Relaxed structures: Bi2SbS3

Hydrostatic pressure was applied to Bi2SbS3. The atoms and the lattice relaxed at each pressure.

Bi2SbS3 (P-3m1), at 0.5 GPa, relaxed in LDA (VASP):
{"group": "P-3m1", "cell": {"a": 4.379, "c": 8.248}, "sites": [["Bi", "2d", "1/3", "2/3", 0.1743], ["S", "1a", 0, 0, 0], ["S", "2d", "1/3", "2/3", 0.6599], ["Sb", "1b", 0, 0, 0.5]]}

Bi2SbS3 (P-3m1), at 1 GPa, relaxed in LDA (VASP):
{"group": "P-3m1", "cell": {"a": 4.375, "c": 8.202}, "sites": [["Bi", "2d", "1/3", "2/3", 0.1741], ["S", "1a", 0, 0, 0], ["S", "2d", "1/3", "2/3", 0.6598], ["Sb", "1b", 0, 0, 0.5]]}

Bi2SbS3 (P-3m1), at 1.5 GPa, relaxed in LDA (VASP):
{"group": "P-3m1", "cell": {"a": 4.374, "c": 8.147}, "sites": [["Bi", "2d", "1/3", "2/3", 0.1743], ["S", "1a", 0, 0, 0], ["S", "2d", "1/3", "2/3", 0.6598], ["Sb", "1b", 0, 0, 0.5]]}

Bi2SbS3 (P-3m1), at 2 GPa, relaxed in LDA (VASP):
{"group": "P-3m1", "cell": {"a": 4.372, "c": 8.097}, "sites": [["Bi", "2d", "1/3", "2/3", 0.1742], ["S", "1a", 0, 0, 0], ["S", "2d", "1/3", "2/3", 0.6598], ["Sb", "1b", 0, 0, 0.5]]}
